Relaxed structures: CuAlSSe

Biaxial strain was applied to CuAlSSe in the (11-20) plane. Positive strain is tensile. Indices refer to the conventional cell of the ordered crystal (R3m). The atoms and the rest of the lattice relaxed, so that the only stress is the imposed one.

CuAlSSe (R3m), -0.75% biaxial strain in the (11-20) plane, relaxed in PBE:
{"group": "Cm", "cell": {"a": 6.674, "b": 3.899, "c": 6.752, "beta": 109.24}, "sites": [["Al", "2a", 0.484, 0.5, 0.9521], ["Cu", "2a", 0.0205, 0.5, 0.5658], ["S", "2a", 0.37, 0.5, 0.6081], ["Se", "2a", 0.3756, 0, 0.124]]}

CuAlSSe (R3m), -1.5% biaxial strain in the (11-20) plane, relaxed in PBE:
{"group": "Cm", "cell": {"a": 6.623, "b": 3.916, "c": 6.701, "beta": 109.24}, "sites": [["Al", "2a", 0.4843, 0.5, 0.9537], ["Cu", "2a", 0.0178, 0.5, 0.5619], ["S", "2a", 0.3706, 0.5, 0.6078], ["Se", "2a", 0.3773, 0, 0.1267]]}

CuAlSSe (R3m), -2.25% biaxial strain in the (11-20) plane, relaxed in PBE:
{"group": "Cm", "cell": {"a": 6.573, "b": 3.936, "c": 6.65, "beta": 109.24}, "sites": [["Al", "2a", 0.4843, 0.5, 0.9551], ["Cu", "2a", 0.0155, 0.5, 0.559], ["S", "2a", 0.3714, 0.5, 0.6072], ["Se", "2a", 0.3788, 0, 0.1287]]}

CuAlSSe (R3m), -2.25% biaxial strain in the (11-20) plane, other dimensions held, relaxed in PBE:
{"group": "Cm", "cell": {"a": 6.573, "b": 3.882, "c": 6.65, "beta": 109.24}, "sites": [["Al", "2a", 0.4845, 0.5, 0.955], ["Cu", "2a", 0.0165, 0.5, 0.5574], ["S", "2a", 0.3707, 0.5, 0.6076], ["Se", "2a", 0.3783, 0, 0.1301]]}
